Relaxed structures: TiB

The amount of Pb in TiB was varied, by putting it in place of one Ti atom in cells of 32, 16 and 8 atoms. In each cell the atoms and the lattice relaxed.

TiB (Pnma), relaxed in mBEEF (VASP):
{"group": "Pnma", "cell": {"a": 6.103, "b": 3.033, "c": 4.543}, "sites": [["B", "4c", 0.0303, 0.25, 0.5993], ["Ti", "4c", 0.1771, 0.25, 0.1223]]}

TiB (Pnma), relaxed in HISS (our DFT code):
{"group": "Pnma", "cell": {"a": 6.05, "b": 3.025, "c": 4.516}, "sites": [["B", "4c", 0.0304, 0.25, 0.6014], ["Ti", "4c", 0.1781, 0.25, 0.1231]]}

Pb substituting for Ti in TiB (Pnma), 6.25% Pb, relaxed in r2SCAN (our DFT code):
32
Lattice="-6.1263 0 -4.5674 6.1757 0 -4.6332 -0.0247 -6.1149 4.6003" pbc="T T T"
B -0.218 -0.821 -7.235
B 0.228 -2.324 -6.419
Ti 2.003 -0.76 -6.328
Ti -1.099 -3.833 -5.178
Ti -1.045 -0.792 -5.142
B -2.865 -2.31 -5.049
B -3.117 -0.812 -4.174
B 2.909 -0.769 -4.163
Pb 1.058 -5.351 -4.087
Ti 1.125 -2.281 -4.037
Ti 4.17 -2.296 -2.877
Ti -1.988 -5.351 -2.844
Ti -1.981 -2.29 -2.844
B -0.167 -0.779 -2.769
B -0.243 -3.765 -2.635
B 0.203 -2.262 -1.819
Ti 2.013 -0.771 -1.771
B 0.153 -5.351 -1.706
Ti -4.137 -3.815 -1.738
Ti 1.979 -3.826 -1.728
Ti -1.124 -0.753 -0.578
B -2.771 -5.351 -0.537
B 3.253 -5.351 -0.465
Ti -1.069 -3.794 -0.541
B -2.89 -2.277 -0.448
B -3.142 -3.774 0.426
B 2.884 -3.817 0.437
Ti 1.108 -5.351 0.555
Ti 1.1 -2.305 0.564
Ti -2.027 -5.351 1.764
B -0.192 -3.807 1.831
B 0.108 -5.351 2.565

Pb substituting for Ti in TiB (Pnma), 6.25% Pb, relaxed in PBEsol (our DFT code):
32
Lattice="-6.0828 0 -4.5354 6.1293 0 -4.5975 -0.0233 -6.0871 4.5664" pbc="T T T"
B -0.22 -0.817 -7.189
B 0.226 -2.313 -6.369
Ti 1.988 -0.758 -6.284
Ti -1.092 -3.813 -5.137
Ti -1.037 -0.788 -5.103
B -2.846 -2.3 -5.016
Pb 1.051 -5.326 -4.059
B -3.096 -0.808 -4.139
B 2.884 -0.765 -4.129
Ti 1.115 -2.274 -4.009
Ti 4.137 -2.285 -2.853
Ti -1.974 -5.326 -2.825
Ti -1.969 -2.281 -2.822
B -0.168 -0.776 -2.751
B -0.243 -3.748 -2.623
B 0.203 -2.253 -1.803
Ti 1.998 -0.767 -1.76
B 0.149 -5.326 -1.692
Ti -4.108 -3.799 -1.729
Ti 1.965 -3.808 -1.717
Ti -1.115 -0.752 -0.571
B -2.747 -5.326 -0.534
B 3.229 -5.326 -0.466
Ti -1.06 -3.777 -0.537
B -2.869 -2.266 -0.45
B -3.12 -3.758 0.428
B 2.861 -3.8 0.437
Ti 1.097 -5.326 0.552
Ti 1.091 -2.292 0.558
Ti -2.006 -5.326 1.752
B -0.191 -3.789 1.815
B 0.111 -5.326 2.56

Pb substituting for Ti in TiB (Pnma), 6.25% Pb, relaxed in HISS (our DFT code):
32
Lattice="-6.0697 0 -4.5256 6.1147 0 -4.5856 -0.0225 -6.0703 4.5556" pbc="T T T"
B -0.218 -0.814 -7.175
B 0.225 -2.308 -6.345
Ti 1.981 -0.755 -6.266
Ti -1.09 -3.805 -5.131
Ti -1.042 -0.787 -5.097
B -2.838 -2.292 -5.01
B -3.095 -0.807 -4.124
B 2.878 -0.764 -4.113
Pb 1.053 -5.311 -4.042
Ti 1.111 -2.257 -3.995
Ti 4.132 -2.278 -2.85
Ti -1.967 -5.311 -2.823
Ti -1.96 -2.275 -2.82
B -0.168 -0.773 -2.749
B -0.24 -3.738 -2.62
B 0.203 -2.244 -1.789
B 0.155 -5.311 -1.69
Ti -4.099 -3.783 -1.717
Ti 1.959 -3.798 -1.71
Ti 1.993 -0.77 -1.747
Ti -1.113 -0.747 -0.576
B -2.751 -5.311 -0.544
B 3.224 -5.311 -0.467
Ti -1.065 -3.766 -0.542
B -2.861 -2.261 -0.454
B 2.855 -3.789 0.442
B -3.118 -3.746 0.432
Ti 1.1 -5.311 0.552
Ti 1.088 -2.296 0.561
Ti -2.008 -5.311 1.746
B -0.191 -3.779 1.806
B 0.114 -5.311 2.555

Pb substituting for Ti in TiB (Pnma), 6.25% Pb, relaxed in HSE06 (our DFT code):
32
Lattice="-6.0944 0 -4.5441 6.1408 0 -4.6058 -0.0232 -6.0924 4.5749" pbc="T T T"
B -0.219 -0.818 -7.203
B 0.227 -2.317 -6.375
Ti 1.99 -0.758 -6.292
Ti -1.095 -3.819 -5.152
Ti -1.044 -0.789 -5.117
B -2.85 -2.301 -5.029
Pb 1.056 -5.331 -4.06
B -3.105 -0.81 -4.144
B 2.89 -0.766 -4.133
Ti 1.117 -2.267 -4.014
Ti 4.149 -2.287 -2.862
Ti -1.975 -5.331 -2.833
Ti -1.969 -2.283 -2.831
B -0.169 -0.776 -2.76
B -0.242 -3.751 -2.628
B 0.204 -2.253 -1.8
Ti 2.001 -0.771 -1.757
B 0.154 -5.331 -1.694
Ti -4.116 -3.798 -1.726
Ti 1.967 -3.812 -1.717
Ti -1.118 -0.75 -0.577
B -2.759 -5.331 -0.545
B 3.237 -5.331 -0.468
Ti -1.067 -3.78 -0.542
B -2.873 -2.268 -0.454
B -3.128 -3.759 0.431
B 2.867 -3.803 0.442
Ti 1.103 -5.331 0.554
Ti 1.094 -2.303 0.561
Ti -2.017 -5.331 1.754
B -0.192 -3.793 1.815
B 0.112 -5.331 2.563

Pb substituting for Ti in TiB (Pnma), 12.5% Pb, relaxed in r2SCAN (our DFT code):
16
Lattice="0.061 3.0705 -4.6413 0.061 -3.0705 -4.6413 -6.2186 0 0.0811" pbc="T T T"
Ti -1.955 0.768 -7.465
B -0.177 -0.791 -7.312
Ti -4.12 -0.756 -6.346
B -5.987 0.768 -6.252
Ti -1.056 -0.75 -5.193
Ti -1.056 2.285 -5.193
B -2.739 -2.303 -5.143
B -2.845 0.768 -5.075
B -3.13 -0.72 -4.194
B -3.13 2.255 -4.194
Pb -5.114 -2.303 -4.045
Ti -5.02 0.768 -4.016
Ti -1.982 0.768 -2.847
B -0.238 -0.744 -2.671
B -6.045 0.768 -1.96
Ti -4.181 -0.779 -1.705

Pb substituting for Ti in TiB (Pnma), 12.5% Pb, relaxed in PBEsol (our DFT code):
16
Lattice="0.056 3.0574 -4.6037 0.056 -3.0574 -4.6037 -6.1713 0 0.0744" pbc="T T T"
Ti -1.947 0.764 -7.407
B -0.181 -0.786 -7.26
Ti -4.093 -0.752 -6.302
B -5.948 0.764 -6.211
Ti -1.052 -0.747 -5.151
Ti -1.052 2.276 -5.151
B -2.724 -2.293 -5.108
B -2.832 0.764 -5.041
B -3.112 -0.717 -4.155
B -3.112 2.246 -4.155
Pb -5.079 -2.293 -4.025
Ti -4.992 0.764 -3.984
Ti -1.965 0.764 -2.828
B -0.237 -0.742 -2.656
B -5.999 0.764 -1.933
Ti -4.149 -0.777 -1.699

Pb substituting for Ti in TiB (Pnma), 12.5% Pb, relaxed in HISS (our DFT code):
16
Lattice="0.055 3.0484 -4.5931 0.055 -3.0484 -4.5931 -6.156 0 0.0731" pbc="T T T"
Ti -1.943 0.762 -7.391
B -0.182 -0.789 -7.251
Ti -4.087 -0.752 -6.283
B -5.927 0.762 -6.183
B -2.717 -2.286 -5.099
Ti -1.052 -0.744 -5.148
Ti -1.052 2.268 -5.148
B -2.819 0.762 -5.039
B -3.111 -0.711 -4.146
B -3.111 2.235 -4.146
Pb -5.063 -2.286 -3.997
Ti -4.979 0.762 -3.98
Ti -1.963 0.762 -2.818
B -0.237 -0.735 -2.658
B -5.982 0.762 -1.93
Ti -4.142 -0.772 -1.69

Pb substituting for Ti in TiB (Pnma), 12.5% Pb, relaxed in HSE06 (our DFT code):
16
Lattice="0.0555 3.0599 -4.6132 0.0555 -3.0599 -4.6132 -6.1824 0 0.0737" pbc="T T T"
Ti -1.953 0.765 -7.423
B -0.183 -0.791 -7.279
Ti -4.103 -0.751 -6.312
B -5.953 0.765 -6.212
Ti -1.057 -0.747 -5.168
Ti -1.057 2.276 -5.168
B -2.729 -2.295 -5.121
B -2.832 0.765 -5.057
B -3.122 -0.714 -4.164
B -3.122 2.243 -4.164
Pb -5.088 -2.295 -4.022
Ti -5 0.765 -3.996
Ti -1.969 0.765 -2.831
B -0.238 -0.739 -2.666
B -6.007 0.765 -1.941
Ti -4.158 -0.778 -1.699

Pb substituting for Ti in TiB (Pnma), 25% Pb, relaxed in r2SCAN (our DFT code):
8
Lattice="0 3.1074 0 -0.4544 0 4.7736 6.5069 0 -0.6" pbc="T T T"
B 3.307 2.331 -0.093
Pb 1.242 0.777 0.367
Ti 4.109 0.777 1.504
B 5.848 2.331 1.689
Ti 1.789 2.331 2.685
B -0.19 0.777 2.786
B 3.195 0.777 3.861
Ti 4.909 2.331 3.895

Pb substituting for Ti in TiB (Pnma), 25% Pb, relaxed in PBEsol (our DFT code):
8
Lattice="0 3.1004 0 -0.4271 0 4.7106 6.44 0 -0.5612" pbc="T T T"
B 3.268 2.325 -0.052
Pb 1.223 0.775 0.371
Ti 4.077 0.775 1.502
B 5.804 2.325 1.674
Ti 1.787 2.325 2.652
B -0.179 0.775 2.77
B 3.18 0.775 3.823
Ti 4.891 2.325 3.859

Pb substituting for Ti in TiB (Pnma), 25% Pb, relaxed in mBEEF (VASP):
8
Lattice="0 3.0912 0 -0.4519 0 4.7509 6.5036 0 -0.594" pbc="T T T"
B 3.304 2.318 -0.072
Pb 1.244 0.773 0.344
Ti 4.1 0.773 1.514
B 5.833 2.318 1.696
B -0.17 0.773 2.727
Ti 1.786 2.318 2.657
B 3.192 0.773 3.852
Ti 4.918 2.318 3.909

Pb substituting for Ti in TiB (Pnma), 25% Pb, relaxed in HISS (our DFT code):
8
Lattice="0 3.0852 0 -0.4458 0 4.7127 6.4488 0 -0.5861" pbc="T T T"
B 3.265 2.314 -0.086
Pb 1.235 0.771 0.358
Ti 4.074 0.771 1.49
B 5.794 2.314 1.662
Ti 1.778 2.314 2.648
B -0.174 0.771 2.766
B 3.176 0.771 3.811
Ti 4.864 2.314 3.857

Pb substituting for Ti in TiB (Pnma), 25% Pb, relaxed in HSE06 (our DFT code):
8
Lattice="0 3.097 0 -0.4412 0 4.7362 6.4662 0 -0.5812" pbc="T T T"
B 3.276 2.323 -0.079
Pb 1.231 0.774 0.367
Ti 4.09 0.774 1.5
B 5.816 2.323 1.678
Ti 1.789 2.323 2.666
B -0.175 0.774 2.778
B 3.187 0.774 3.835
Ti 4.885 2.323 3.876
